Relaxed structures: Hg2ZnTe3

The amount of Bi in Hg2ZnTe3 was varied, by putting it in place of one Te atom (next to 2 Hg and 2 Zn) in cells of 30 and 12 atoms. In each cell the atoms and the lattice relaxed.

Bi substituting for Te (next to 2 Hg and 2 Zn) in Hg2ZnTe3 (Imm2), 6.67% Bi, relaxed in PBE (VASP):
30
Lattice="6.9134 6.8924 3.2692 6.9134 -6.8924 3.2692 9.1886 0 -6.4764" pbc="T T T"
Hg 11.543 -2.266 -3.202
Hg 11.543 2.266 -3.202
Te 11.506 -4.705 -1.674
Te 16.154 -4.677 -1.66
Te 11.506 4.705 -1.674
Te 16.154 4.677 -1.66
Te 2.347 0 -1.488
Te 6.918 0 -1.458
Te 11.492 0 -1.432
Te 16.047 0 -1.448
Hg 9.162 -4.62 -0.004
Hg 13.834 -4.635 0.025
Zn 0.105 0 0.021
Zn 4.625 0 -0.011
Zn 9.195 0 0.032
Zn 13.776 0 0.038
Zn 18.279 0 0.034
Hg 9.162 4.62 -0.004
Hg 13.834 4.635 0.025
Te 4.613 -2.19 1.521
Te 9.225 -2.205 1.548
Te 4.613 2.19 1.521
Te 9.225 2.205 1.548
Te 13.78 -2.2 1.563
Te 13.78 2.2 1.563
Hg 6.906 -2.267 3.236
Hg 6.906 2.267 3.236
Hg 11.484 -2.153 3.372
Hg 11.484 2.153 3.372
Bi 11.536 0 5.227

Bi substituting for Te (next to 2 Hg and 2 Zn) in Hg2ZnTe3 (Imm2), 16.7% Bi, relaxed in PBE (VASP):
12
Lattice="2.2896 6.9272 3.2298 -2.2896 6.9272 -3.2298 -4.66 0 6.5169" pbc="T T T"
Hg 0.001 4.735 0.11
Hg 0.001 9.119 0.11
Te 0.018 2.187 1.511
Te 0.018 11.667 1.511
Te -4.618 6.927 1.733
Bi -0.017 6.927 1.923
Hg -2.329 2.284 3.166
Hg -2.329 11.57 3.166
Zn -6.802 6.927 3.278
Zn -2.424 6.927 3.294
Te -2.399 4.692 4.769
Te -2.399 9.162 4.769
